Relaxed structures: C10H10O4Te2

Hydrostatic pressure was applied to C10H10O4Te2. The atoms and the lattice relaxed at each pressure.

C10H10O4Te2 (P-1), at 0.5 GPa, relaxed in HSE06+D3 (VASP):
{"group": "P-1", "cell": {"a": 5.555, "b": 6.696, "c": 8.288, "alpha": 89.09, "beta": 70.99, "gamma": 81.99}, "sites": [["C", "2i", 0.059, 0.0997, 0.6251], ["C", "2i", 0.1478, 0.8178, 0.4258], ["C", "2i", 0.1689, 0.4509, 0.1733], ["C", "2i", 0.2051, 0.9191, 0.5514], ["C", "2i", 0.3069, 0.2493, 0.0978], ["H", "2i", 0.0288, 0.5602, 0.7491], ["H", "2i", 0.1088, 0.1732, 0.7229], ["H", "2i", 0.1674, 0.5552, 0.0709], ["H", "2i", 0.2944, 0.0173, 0.974], ["H", "2i", 0.365, 0.8586, 0.5937], ["O", "2i", 0.1847, 0.1488, 0.0238], ["O", "2i", 0.4783, 0.8145, 0.8933], ["Te", "2i", 0.384, 0.5464, 0.3227]]}

C10H10O4Te2 (P-1), at 0.5 GPa, relaxed in rVV10 (our DFT code):
{"group": "P-1", "cell": {"a": 5.483, "b": 6.635, "c": 8.284, "alpha": 87.76, "beta": 71.37, "gamma": 83.24}, "sites": [["C", "2i", 0.0576, 0.0989, 0.6277], ["C", "2i", 0.1504, 0.8197, 0.427], ["C", "2i", 0.1657, 0.4518, 0.1693], ["C", "2i", 0.2066, 0.9197, 0.5551], ["C", "2i", 0.3039, 0.2504, 0.0962], ["H", "2i", 0.0353, 0.5624, 0.7533], ["H", "2i", 0.1063, 0.172, 0.7272], ["H", "2i", 0.1671, 0.5615, 0.0663], ["H", "2i", 0.2886, 0.0153, 0.975], ["H", "2i", 0.3675, 0.8603, 0.6], ["O", "2i", 0.1757, 0.146, 0.0234], ["O", "2i", 0.4773, 0.8114, 0.8941], ["Te", "2i", 0.3905, 0.5478, 0.3229]]}

C10H10O4Te2 (P-1), at 0.5 GPa, relaxed in r2SCAN+D3(BJ) (our DFT code):
{"group": "P-1", "cell": {"a": 5.53, "b": 6.71, "c": 8.097, "alpha": 86.52, "beta": 70.95, "gamma": 82.06}, "sites": [["C", "2i", 0.2428, 0.081, 0.5507], ["C", "2i", 0.3153, 0.8993, 0.6238], ["C", "2i", 0.339, 0.4499, 0.8251], ["C", "2i", 0.4017, 0.2487, 0.9015], ["C", "2i", 0.4263, 0.1829, 0.4264], ["H", "2i", 0.0406, 0.1415, 0.5922], ["H", "2i", 0.1681, 0.8249, 0.7204], ["H", "2i", 0.2209, 0.4389, 0.7423], ["H", "2i", 0.234, 0.555, 0.9299], ["H", "2i", 0.2676, 0.0197, 0.0249], ["O", "2i", 0.2043, 0.1503, 0.9753], ["O", "2i", 0.3749, 0.8167, 0.1065], ["Te", "2i", 0.2942, 0.4561, 0.3228]]}

C10H10O4Te2 (P-1), at 1 GPa, relaxed in HSE06+D3 (VASP):
{"group": "P-1", "cell": {"a": 5.488, "b": 6.669, "c": 8.177, "alpha": 88.52, "beta": 70.59, "gamma": 82.18}, "sites": [["C", "2i", 0.0612, 0.1, 0.6254], ["C", "2i", 0.1478, 0.8172, 0.4259], ["C", "2i", 0.166, 0.4511, 0.1721], ["C", "2i", 0.2072, 0.9187, 0.5518], ["C", "2i", 0.3044, 0.2489, 0.0973], ["H", "2i", 0.0355, 0.5594, 0.7496], ["H", "2i", 0.1126, 0.1738, 0.7233], ["H", "2i", 0.1681, 0.5563, 0.0673], ["H", "2i", 0.2927, 0.0167, 0.9727], ["H", "2i", 0.3687, 0.8578, 0.5945], ["O", "2i", 0.1814, 0.1484, 0.0224], ["O", "2i", 0.4794, 0.8154, 0.8923], ["Te", "2i", 0.3829, 0.5444, 0.3237]]}

C10H10O4Te2 (P-1), at 1 GPa, relaxed in rVV10 (our DFT code):
{"group": "P-1", "cell": {"a": 5.423, "b": 6.614, "c": 8.195, "alpha": 87.42, "beta": 71.07, "gamma": 83.52}, "sites": [["C", "2i", 0.0589, 0.0991, 0.6283], ["C", "2i", 0.15, 0.8189, 0.4276], ["C", "2i", 0.1628, 0.4517, 0.1685], ["C", "2i", 0.2075, 0.9191, 0.5563], ["C", "2i", 0.3015, 0.2501, 0.0955], ["H", "2i", 0.0412, 0.5626, 0.7536], ["H", "2i", 0.1084, 0.1725, 0.7284], ["H", "2i", 0.1668, 0.5624, 0.0638], ["H", "2i", 0.2866, 0.0144, 0.974], ["H", "2i", 0.3691, 0.8593, 0.6021], ["O", "2i", 0.1725, 0.1453, 0.0221], ["O", "2i", 0.4783, 0.8119, 0.8936], ["Te", "2i", 0.3891, 0.5462, 0.3239]]}

C10H10O4Te2 (P-1), at 1 GPa, relaxed in r2SCAN+D3(BJ) (our DFT code):
{"group": "P-1", "cell": {"a": 5.463, "b": 6.663, "c": 8.012, "alpha": 87.28, "beta": 70.95, "gamma": 82.37}, "sites": [["C", "2i", 0.2398, 0.0813, 0.5515], ["C", "2i", 0.3128, 0.8993, 0.6244], ["C", "2i", 0.3349, 0.4502, 0.8268], ["C", "2i", 0.3989, 0.2484, 0.9022], ["C", "2i", 0.4258, 0.1832, 0.4266], ["H", "2i", 0.0354, 0.142, 0.5936], ["H", "2i", 0.1636, 0.8247, 0.7214], ["H", "2i", 0.2141, 0.4387, 0.7441], ["H", "2i", 0.2304, 0.5568, 0.9334], ["H", "2i", 0.2646, 0.0183, 0.0259], ["O", "2i", 0.1996, 0.149, 0.9766], ["O", "2i", 0.3746, 0.817, 0.1074], ["Te", "2i", 0.2938, 0.457, 0.3234]]}
